Relaxed structures: MoP

The crystal structure of MoP was changed from WC type to Pnma, NiAs type or rocksalt. The composition was held, and the atoms and the lattice relaxed within each structure's symmetry.

MoP (P-6m2), relaxed in MS2 (GPAW):
{"group": "P-6m2", "cell": {"a": 3.225, "c": 3.192}, "sites": [["Mo", "1e", "2/3", "1/3", 0], ["P", "1b", 0, 0, 0.5]]}

MoP (Pnma), relaxed in LDA (Quantum ESPRESSO):
{"group": "Pnma", "cell": {"a": 5.636, "b": 3.183, "c": 6.224}, "sites": [["Mo", "4c", 0.012, 0.25, 0.8104], ["P", "4c", 0.1827, 0.25, 0.4365]]}

MoP (Pnma), relaxed in MS1 (VASP):
{"group": "Pnma", "cell": {"a": 5.719, "b": 3.227, "c": 6.246}, "sites": [["Mo", "4c", 0.0122, 0.25, 0.8112], ["P", "4c", 0.1834, 0.25, 0.4351]]}

MoP (P63/mmc), relaxed in MS1 (VASP):
{"group": "P6_3/mmc", "cell": {"a": 3.21, "c": 6.432}, "sites": [["Mo", "2a", 0, 0, 0], ["P", "2c", "1/3", "2/3", 0.25]]}

MoP (P63/mmc), relaxed in MS2 (GPAW):
{"group": "P6_3/mmc", "cell": {"a": 3.211, "c": 6.445}, "sites": [["Mo", "2a", 0, 0, 0], ["P", "2c", "1/3", "2/3", 0.25]]}

MoP (Fm-3m), unstable to distortion according to a learned potential, relaxed in r2SCAN (VASP):
{"group": "Fm-3m", "cell": {"a": 4.939}, "sites": [["Mo", "4a", 0, 0, 0], ["P", "4b", 0, 0, 0.5]]}

MoP (Fm-3m), unstable to distortion according to a learned potential, relaxed in LDA (Quantum ESPRESSO):
{"group": "Fm-3m", "cell": {"a": 4.875}, "sites": [["Mo", "4a", 0, 0, 0], ["P", "4b", 0, 0, 0.5]]}

MoP (Fm-3m), unstable to distortion according to a learned potential, relaxed in MS1 (VASP):
{"group": "Fm-3m", "cell": {"a": 4.928}, "sites": [["Mo", "4a", 0, 0, 0], ["P", "4b", 0, 0, 0.5]]}
